Relaxed structures: MgV2O4

The amount of Ca in MgV2O4 was varied, by putting it in place of one V atom in cells of 28 and 14 atoms. In each cell the atoms and the lattice relaxed.

Ca substituting for V in MgV2O4 (Fd-3m), 12.5% Ca, spin-polarized, not the ground state, relaxed in r2SCAN:
{"group": "P2/m", "cell": {"a": 6.08, "b": 6.003, "c": 8.348, "beta": 91.66}, "sites": [["Ca", "1c", 0, 0, 0.5], ["Mg", "2m", 0.2423, 0, 0.8798], ["Mg", "2n", 0.2511, 0.5, 0.6227], ["O", "2m", 0.0493, 0, 0.2316], ["O", "2m", 0.4934, 0, 0.2585], ["O", "2n", 0.0234, 0.5, 0.2394], ["O", "2n", 0.4838, 0.5, 0.2352], ["O", "4o", 0.2516, 0.2776, 0.0044], ["O", "4o", 0.2733, 0.2443, 0.4782], ["V", "1b", 0, 0.5, 0], ["V", "1e", 0.5, 0.5, 0], ["V", "1g", 0.5, 0, 0.5], ["V", "4o", 0.2596, 0.2519, 0.2451]]}

Ca substituting for V in MgV2O4 (Fd-3m), 12.5% Ca, spin-polarized, not the ground state, relaxed in PBEsol:
{"group": "P2/m", "cell": {"a": 6.057, "b": 5.909, "c": 8.36, "beta": 91.65}, "sites": [["Ca", "1c", 0, 0, 0.5], ["Mg", "2m", 0.2409, 0, 0.8781], ["Mg", "2n", 0.2485, 0.5, 0.6224], ["O", "2m", 0.0506, 0, 0.2326], ["O", "2m", 0.4903, 0, 0.2561], ["O", "2n", 0.026, 0.5, 0.2414], ["O", "2n", 0.4913, 0.5, 0.2348], ["O", "4o", 0.2531, 0.2778, 0.0044], ["O", "4o", 0.2752, 0.2429, 0.479], ["V", "1b", 0, 0.5, 0], ["V", "1e", 0.5, 0.5, 0], ["V", "1g", 0.5, 0, 0.5], ["V", "4o", 0.2621, 0.2553, 0.2453]]}

Ca substituting for V in MgV2O4 (Fd-3m), 25% Ca, spin-polarized, not the ground state, relaxed in r2SCAN:
{"group": "R-3m", "cell": {"a": 5.932, "c": 15.461}, "sites": [["Ca", "3a", 0, 0, 0], ["Mg", "6c", 0, 0, 0.3796], ["O", "6c", 0, 0, 0.2436], ["O", "18h", 0.0176, 0.5088, 0.765], ["V", "9d", 0, 0.5, 0.5]]}

Ca substituting for V in MgV2O4 (Fd-3m), 25% Ca, spin-polarized, not the ground state, relaxed in PBEsol:
{"group": "R-3m", "cell": {"a": 5.881, "c": 15.452}, "sites": [["Ca", "3a", 0, 0, 0], ["Mg", "6c", 0, 0, 0.3795], ["O", "6c", 0, 0, 0.2427], ["O", "18h", 0.0165, 0.5083, 0.7648], ["V", "9d", 0, 0.5, 0.5]]}
